Relaxed structures: In4AlP3As2

Films of In4AlP3As2 with (010) faces were cut to different thicknesses. Each has the bulk's composition, and bare surfaces. Indices refer to the conventional cell of the ordered crystal (Cm). The in-plane lattice was held at the bulk's, and all atoms relaxed.

The (010) surface of In4AlP3As2 (Cm), 4.2 Å film, relaxed in PBEsol (GPAW):
20
Lattice="20.7178 0.0004 0 -0.0043 5.8647 0 0 0 15.0807" pbc="T T F"
As 4.237 4.136 5.999
As 20.677 4.34 6.002
P 16.472 4.137 6.264
P 8.461 4.133 6.475
P 12.295 4.134 6.538
In 2.04 3.156 7.019
In 18.634 3.164 7.104
In 6.291 3.118 7.248
In 14.451 3.146 7.393
Al 10.363 3.192 7.459
Al 0.006 0.259 7.622
In 4.094 0.214 7.687
In 16.652 0.186 7.833
In 8.278 0.232 7.977
In 12.401 0.224 8.062
P 1.938 1.201 8.543
P 18.822 1.201 8.606
P 6.115 1.205 8.816
As 14.598 1.204 9.082
As 10.32 1.407 9.079

The (010) surface of In4AlP3As2 (Cm), 6.2 Å film, relaxed in PBEsol (GPAW):
30
Lattice="20.7178 0.0004 0 -0.0043 5.8647 0 0 0 17.1614" pbc="T T F"
As 4.2 4.412 6.163
P 8.429 4.368 6.305
P 12.28 4.382 6.281
P 16.538 4.398 6.261
As 20.693 4.576 6.326
In 14.417 3.172 6.822
In 2.06 3.116 6.883
In 6.334 3.089 6.852
In 18.607 3.121 6.885
Al 10.363 3.227 6.927
P 1.979 1.202 8.581
P 6.218 1.219 8.581
As 14.506 1.22 8.581
P 18.748 1.206 8.581
As 10.341 1.416 8.581
In 4.109 5.601 8.581
In 8.3 5.589 8.581
In 12.347 5.564 8.581
In 16.657 5.557 8.581
Al -0.004 5.672 8.581
Al 10.363 3.227 10.235
In 2.06 3.116 10.279
In 6.334 3.089 10.31
In 18.607 3.121 10.276
In 14.417 3.172 10.339
As 20.693 4.576 10.836
P 8.429 4.368 10.857
P 12.28 4.382 10.88
P 16.538 4.398 10.9
As 4.2 4.412 10.998

The (010) surface of In4AlP3As2 (Cm), 8.3 Å film, relaxed in PBEsol (GPAW):
40
Lattice="20.7178 0.0004 0 -0.0043 5.8647 0 0 0 19.2421" pbc="T T F"
As 4.228 4.387 6.065
P 16.509 4.387 6.235
As 20.678 4.577 6.2
P 8.46 4.363 6.365
P 12.266 4.376 6.368
In 2.059 3.212 6.92
In 6.34 3.162 6.992
In 14.413 3.222 6.996
In 18.602 3.195 6.952
Al 10.367 3.262 7.133
In 4.105 5.746 8.335
Al 20.71 5.789 8.349
In 16.655 5.671 8.433
P 1.964 1.274 8.527
In 8.303 5.691 8.531
P 18.753 1.275 8.57
In 12.355 5.666 8.563
P 6.218 1.286 8.656
As 14.514 1.29 8.714
As 10.343 1.485 8.796
As 20.699 4.418 10.446
As 4.153 4.222 10.528
P 16.575 4.218 10.586
In 1.998 2.733 10.679
In 18.664 2.758 10.711
P 8.392 4.207 10.672
P 12.321 4.207 10.715
In 6.299 2.738 10.809
In 14.466 2.814 10.907
Al 10.353 2.857 10.893
Al 0.011 0.329 12.109
In 4.056 0.29 12.246
In 16.701 0.23 12.25
In 8.245 0.262 12.29
In 12.42 0.28 12.322
P 1.91 1.443 12.874
P 18.821 1.43 12.877
P 6.152 1.454 13.007
As 10.321 1.645 13.042
As 14.589 1.454 13.177
